Relaxed structures: Y2TiNbSi2

One point defect at a time was put into Y2TiNbSi2: Si vacancy; Ti vacancy; Ti-on-Nb antisite. The perfect cell has 24 atoms. Its lattice was held, and the atoms relaxed.

Y2TiNbSi2 (P-4m2), spin-polarized, relaxed in PBEsol:
{"group": "P-4m2", "cell": {"a": 3.968, "c": 7.633}, "sites": [["Nb", "1b", 0.5, 0.5, 0], ["Si", "2g", 0, 0.5, 0.761], ["Ti", "1a", 0, 0, 0], ["Y", "2g", 0, 0.5, 0.3478]]}

A neutral Si vacancy in Y2TiNbSi2 (P-4m2), 24-atom cell, spin-polarized, relaxed in r2SCAN:
23
Lattice="0 8.0051 0 -8.0051 0 0 4.0026 4.0026 7.7469" pbc="T T T"
Nb -6.01 2.001 0.011
Nb -1.995 2.001 0.011
Ti -4.003 4.019 0.028
Ti 0 4.031 0.003
Ti -4.003 7.988 0.028
Ti 0 7.976 0.003
Si -5.995 4.022 1.82
Si -2.01 4.022 1.82
Si -5.995 7.986 1.82
Si -2.01 7.986 1.82
Y -4.003 2.001 2.728
Y 0 2.001 2.656
Y -4.003 6.004 2.704
Y 0 6.004 2.736
Y -2.01 4.019 5.041
Y 2.01 4.019 5.041
Y -2.01 7.989 5.041
Y 2.01 7.989 5.041
Si -4.003 6.004 5.938
Si 0 6.004 5.924
Si -4.003 10.006 5.892
Nb -1.991 10.006 7.733
Nb 1.991 10.006 7.733

A neutral Si vacancy in Y2TiNbSi2 (P-4m2), 24-atom cell, spin-polarized, relaxed in PBEsol:
23
Lattice="0 7.937 0 -7.937 0 0 3.9685 3.9685 7.6327" pbc="T T T"
Nb -5.962 1.984 0.005
Nb -1.974 1.984 0.005
Ti -3.968 3.987 0.029
Ti -3.968 7.918 0.029
Si -5.949 3.984 1.814
Si -1.988 3.984 1.814
Si -5.949 7.922 1.814
Si -1.988 7.922 1.814
Y 0 1.984 2.613
Y -3.968 1.984 2.666
Y -3.968 5.953 2.662
Y 0 5.953 2.69
Y -1.994 3.98 4.982
Y 1.994 3.98 4.982
Y -1.994 7.926 4.982
Y 1.994 7.926 4.982
Si -3.968 5.953 5.813
Si 0 5.953 5.821
Si -3.968 9.921 5.78
Ti -3.968 7.962 7.627
Nb -1.979 9.921 7.616
Nb 1.979 9.921 7.616
Ti -3.968 11.881 7.627

A neutral Ti vacancy in Y2TiNbSi2 (P-4m2), 24-atom cell, spin-polarized, relaxed in r2SCAN:
{"group": "I-4m2", "cell": {"a": 8.005, "c": 15.494}, "sites": [["Nb", "8g", 0.2431, 0.2431, 0], ["Si", "8i", 0, 0.2542, 0.3851], ["Si", "8i", 0, 0.2581, 0.8799], ["Ti", "2b", 0, 0, 0.5], ["Ti", "4f", 0, 0.5, 0.5024], ["Y", "8i", 0, 0.2443, 0.1715], ["Y", "8i", 0, 0.2451, 0.6742]]}

A neutral Ti vacancy in Y2TiNbSi2 (P-4m2), 24-atom cell, spin-polarized, relaxed in PBEsol:
{"group": "I-4m2", "cell": {"a": 7.937, "c": 15.265}, "sites": [["Nb", "8g", 0.2359, 0.2359, 0.5], ["Si", "8i", 0, 0.254, 0.8882], ["Si", "8i", 0, 0.2575, 0.3743], ["Ti", "2a", 0, 0, 0], ["Ti", "4f", 0, 0.5, 0.0061], ["Y", "8i", 0, 0.243, 0.173], ["Y", "8i", 0, 0.2471, 0.6714]]}

A neutral Ti-on-Nb antisite in Y2TiNbSi2 (P-4m2), 24-atom cell, spin-polarized, relaxed in r2SCAN:
{"group": "I-4m2", "cell": {"a": 8.005, "c": 15.494}, "sites": [["Nb", "2c", 0, 0.5, 0.25], ["Nb", "4e", 0, 0, 0.25], ["Si", "8i", 0, 0.2497, 0.3677], ["Si", "8i", 0, 0.2509, 0.8679], ["Ti", "2d", 0, 0.5, 0.75], ["Ti", "8h", 0.2497, 0.2503, 0.75], ["Y", "8i", 0, 0.2496, 0.076], ["Y", "8i", 0, 0.2501, 0.5761]]}

A neutral Ti-on-Nb antisite in Y2TiNbSi2 (P-4m2), 24-atom cell, spin-polarized, relaxed in PBEsol:
{"group": "I-4m2", "cell": {"a": 7.937, "c": 15.265}, "sites": [["Nb", "2c", 0, 0.5, 0.25], ["Nb", "4e", 0, 0, 0.2513], ["Si", "8i", 0, 0.2503, 0.868], ["Si", "8i", 0, 0.2512, 0.3706], ["Ti", "2d", 0, 0.5, 0.75], ["Ti", "8h", 0.2482, 0.2518, 0.25], ["Y", "8i", 0, 0.248, 0.0759], ["Y", "8i", 0, 0.2508, 0.5776]]}
